Sr2CaGa2P4 (P1)

Sr2CaGa2P4 was built from Sr3Ga2P4 (C2/c) by replacing 33.3% of the Sr by Ca in an ordered pattern.

The geometry is from HSE06 (VASP, 450 eV cutoff). Values from r2SCAN (VASP) and the machine-learned potential MACE-MPA-0+D3(BJ) follow a separate relaxation.

Computing times, on virtual CPUs of a shared AMD EPYC server
Method | k-points | One run
HSE06 (VASP) | 2×2×2 | 6.5 min on 16 CPUs
r2SCAN (VASP) | 3×3×3 | 5.7 min on 4 CPUs
r2SCAN+D3(BJ) (VASP) | 3×3×3 | 12 min on 2 CPUs
SCAN+rVV10 (VASP) | 3×3×3 | 9.8 min on 2 CPUs
TPSSh (VASP) | 2×2×2 | 3.2 min on 16 CPUs
MACE-MPA-0+D3(BJ) | n/a | under 1 s on 1 CPU
One run is the wall time to compute the 18-atom cell from scratch, at fixed geometry with those k-points, plus any analysis of its bands, orbitals and charges, which differs between methods. Semilocal runs correct the energies, forces and stresses of HSE06 (VASP) for a coarse k-mesh, and a single run's time leaves them out.

The formation energy's elemental references include orthorhombic P. The HSE06 k-mesh is coarse, which can put its gap about 0.1 eV off.

The crystal is triclinic (P1). Its primitive cell in extended XYZ format, in Å:
18
Lattice="6.5111 -5.0784 0.0071 6.4856 5.0458 0.0406 -0.0218 0.0218 6.5838" pbc="T T T"
P 8.063 -1.793 0.124
P 4.963 1.818 6.443
P 4.956 -1.773 3.141
P 7.991 1.766 3.521
P 1.971 0.847 3.807
P 10.887 -0.867 2.909
P 11.003 0.807 6.117
P 2.023 -0.843 0.451
Ga 2.636 1.248 6.042
Ga 10.379 -1.245 0.598
Ga 10.318 1.221 3.893
Ga 2.607 -1.212 2.734
Sr 6.494 -4.069 1.667
Sr 4.892 1.306 3.085
Sr 4.909 -1.287 6.343
Sr 8.112 1.273 0.26
Ca 6.462 4.044 4.981
Ca 8.109 -1.34 3.569

At 0 K, MACE-MPA-0+D3(BJ) finds no imaginary vibration in a supercell of 36 atoms.

Property | HSE06 | r2SCAN | MACE-MPA-0+D3(BJ)
Band gap (eV) | 1.76 | 1.40 | n/a
Formation energy (eV/atom) | −0.975 | −1.043 | −0.917
Volume per atom (Å³) | 24.06 | 24.09 | 23.36
Bulk modulus (GPa) | n/a | n/a | 58

In HSE06 the gap is indirect; the valence edge is mainly P p. Local-orbital LDA in the program SIESTA disagrees on the band gap, giving 0.89 eV. LDA in the program GPAW disagrees on the band gap, giving 0.94 eV.